Relaxed structures: TaS2

The amount of Na in TaS2 was varied, by putting it in place of one Ta atom in cells of 27 and 12 atoms. In each cell the atoms and the lattice relaxed.

TaS2 (P-3m1), relaxed in optB88-vdW (VASP):
{"group": "P-3m1", "cell": {"a": 3.38, "c": 5.963}, "sites": [["S", "2d", "1/3", "2/3", 0.7421], ["Ta", "1a", 0, 0, 0]]}

Na substituting for Ta in TaS2 (P-3m1), 11.1% Na, relaxed in r2SCAN+rVV10 (our DFT code):
{"group": "R-3m", "cell": {"a": 10.328, "c": 17.62}, "sites": [["Na", "3a", 0, 0, 0], ["S", "18h", 0.0939, 0.5469, 0.7529], ["S", "18h", 0.1105, 0.5553, 0.0818], ["S", "18h", 0.1111, 0.2222, 0.7509], ["Ta", "6c", 0, 0, 0.3342], ["Ta", "18f", 0, 0.326, 0]]}

Na substituting for Ta in TaS2 (P-3m1), 11.1% Na, relaxed in rVV10 (our DFT code):
{"group": "R-3m", "cell": {"a": 10.458, "c": 17.591}, "sites": [["Na", "3a", 0, 0, 0], ["S", "18h", 0.0941, 0.5471, 0.754], ["S", "18h", 0.1104, 0.5552, 0.0829], ["S", "18h", 0.1111, 0.2222, 0.752], ["Ta", "6c", 0, 0, 0.3346], ["Ta", "18f", 0, 0.3256, 0]]}

Na substituting for Ta in TaS2 (P-3m1), 25% Na, relaxed in r2SCAN+rVV10 (our DFT code):
{"group": "P-3m1", "cell": {"a": 7.098, "c": 5.729}, "sites": [["Na", "1a", 0, 0, 0], ["S", "2d", "1/3", "2/3", 0.2537], ["S", "6i", 0.1788, 0.3576, 0.7547], ["Ta", "3e", 0, 0.5, 0]]}

Na substituting for Ta in TaS2 (P-3m1), 25% Na, relaxed in rVV10 (our DFT code):
{"group": "P-3m1", "cell": {"a": 7.176, "c": 5.708}, "sites": [["Na", "1a", 0, 0, 0], ["S", "2d", "1/3", "2/3", 0.2578], ["S", "6i", 0.1786, 0.3571, 0.7505], ["Ta", "3e", 0, 0.5, 0]]}

Na substituting for Ta in TaS2 (P-3m1), 25% Na, relaxed in optB88-vdW (VASP):
{"group": "P-3m1", "cell": {"a": 7.125, "c": 5.708}, "sites": [["Na", "1a", 0, 0, 0], ["S", "2d", "1/3", "2/3", 0.2571], ["S", "6i", 0.1786, 0.3571, 0.7507], ["Ta", "3e", 0, 0.5, 0]]}
